Relaxed structures: InGa2Al3Sb6

In InGa2Al3Sb6, a fraction x of the Sb atoms was replaced by P. Every composition used one cell of 12 atoms with 6 of these sites, and the atoms and the lattice relaxed.

InGa2Al3Sb4P2 (P1), relaxed in PBEsol (VASP):
12
Lattice="3.6254 2.1357 6.9199 -3.6477 2.1475 6.9281 -0.0009 -4.173 6.8904" pbc="T T T"
Sb -0.001 -0.046 0.992
Ga 0.203 -0.014 3.633
Sb -0.013 0.074 7.553
In -0.027 0.234 10.308
Sb -1.283 -2.101 11.159
Sb 2.531 -0.018 11.342
P -1.198 2.267 11.28
Al -1.109 2.065 13.708
Al -1.217 -1.827 13.794
Al 2.192 0.005 13.988
P -0.096 0.084 14.681
Ga -0.126 -0.034 17.135

InGa2Al3Sb2P4 (P1), relaxed in PBEsol (VASP):
12
Lattice="3.4802 2.0519 6.6653 -3.5125 2.0531 6.682 -0.0152 -4.0299 6.6508" pbc="T T T"
Sb 0.029 0.004 0.866
Ga 0.122 0.162 3.461
P -0.053 0.059 7.315
In -0.176 0.078 9.852
P -1.214 -2.044 10.799
Sb 2.395 0.026 10.847
P -1.191 2.131 10.945
Al -1.055 -1.948 13.191
Al 2.162 0.178 13.449
Al -1.264 1.925 13.357
P -0.08 0.002 14.212
Ga 0.028 -0.104 16.653

InGa2Al3SbP5 (R3), relaxed in PBEsol (VASP):
{"group": "R3", "cell": {"a": 6.88, "c": 19.643}, "sites": [["Al", "9b", 0.0255, 0.3389, 0.3306], ["Ga", "3a", 0, 0, 0.1752], ["Ga", "3a", 0, 0, 0.8351], ["In", "3a", 0, 0, 0.4954], ["P", "3a", 0, 0, 0.3664], ["P", "3a", 0, 0, 0.7106], ["P", "9b", 0.0018, 0.3452, 0.5433], ["Sb", "3a", 0, 0, 0.0436]]}
